Crystal record: HfPd3Si4 (Pm)

This crystal was derived from HfNi3Si4 (Pm; itself made from NiSi by substitution) by replacing Ni by Pd.

Structure relaxed by PBEsol in the program GPAW. Relaxed separately: the machine-learned potential PET-OMat-S.

Computing times, on virtual CPUs of a shared Intel Xeon server
Method | k-points | One run
PBEsol (GPAW) | 8×11×6 | 3 min on 8 CPUs
r2SCAN (VASP) | 8×11×6 | not given
PET-OMat-S | n/a | under 1 s on 1 CPU
One run is the wall time to compute the 8-atom cell from scratch, at fixed geometry with those k-points, plus any analysis of its bands, orbitals and charges, which differs between methods.

A machine-learned potential finds that this structure, once disturbed, distorts and gains at least 16 meV per atom. The density of states is a broadened average over interpolated bands, and can be 20% or more from the value at the Fermi level itself.

Property | PBEsol | PET-OMat-S
Formation energy (eV/atom) | −0.472 | −0.404
Volume per atom (Å³) | 15.87 | 16.34
Bulk modulus (GPa) | n/a | 126
Density of states at E_F (states/eV per atom) | 0.34 | n/a

It has no band gap in PBEsol.

At 0 K, PET-OMat-S finds it unstable, with imaginary vibration in a supercell of 32 atoms (down to 69i cm⁻¹).

The crystal is monoclinic (Pm). Its primitive cell in extended XYZ format, in Å:
8
Lattice="-1.3687 5.183 0 0 0 -3.5577 -6.8931 0.0295 0" pbc="T T T"
Si -5.134 4.262 -1.779
Si -3.11 0.935 0
Si -5.28 1.551 -1.779
Si -1.812 3.528 0
Pd -6.649 2.351 0
Pd -3.207 2.738 -1.779
Pd -6.731 5.067 0
Hf -1.125 0.419 -1.779